Computed properties of MoAlN2 (P3m1)

This crystal was modelled from WAlN2 (P3m1; itself made from WN by substitution) by replacing W by Mo.

Structure relaxed by PBEsol in the program GPAW. Relaxed separately: the machine-learned potential SevenNet-l3i5 and LDA (VASP).

Computing times, on virtual CPUs of a shared server
Method | k-points | One run
PBEsol (GPAW) | 15×15×7 | 1.7 min on 4 CPUs
LDA (VASP) | 15×15×7 | not given
r2SCAN (Quantum ESPRESSO) | 15×15×7 | not given
SevenNet-l3i5 | n/a | under 1 s on 1 CPU
One run is the wall time to compute the 4-atom cell from scratch, at fixed geometry with those k-points, plus any analysis of its bands, orbitals and charges, which differs between methods.

The density of states is a broadened average over interpolated bands, and can be 20% or more from the value at the Fermi level itself.

Method | Formation energy (eV/atom) | Volume per atom (Å³) | Bulk modulus (GPa) | Density of states within 0.4 eV of E_F (states/eV per atom)
PBEsol | −0.690 | 11.10 | n/a | 0.62
SevenNet-l3i5 | −0.644 | 11.54 | 220 | n/a
LDA | −0.954 | 10.86 | n/a | 0.60

It has no band gap in PBEsol, and the states at the Fermi level are mainly Mo d. In VASP, PBEsol gives a formation energy of −0.748 eV/atom.

At 0 K, SevenNet-l3i5 finds no imaginary vibration in a supercell of 16 atoms.

data_MoAlN2
_symmetry_space_group_name_H-M 'P3m1'
_symmetry_Int_Tables_number 156
_cell_length_a 2.995
_cell_length_b 2.995
_cell_length_c 5.715
_cell_angle_alpha 90
_cell_angle_beta 90
_cell_angle_gamma 120
loop_
_atom_site_label
_atom_site_fract_x
_atom_site_fract_y
_atom_site_fract_z
N1 0.3333 0.6667 0.0423
N2 0.6667 0.3333 0.4879
Al1 0.3333 0.6667 0.3744
Mo1 0.6667 0.3333 0.8454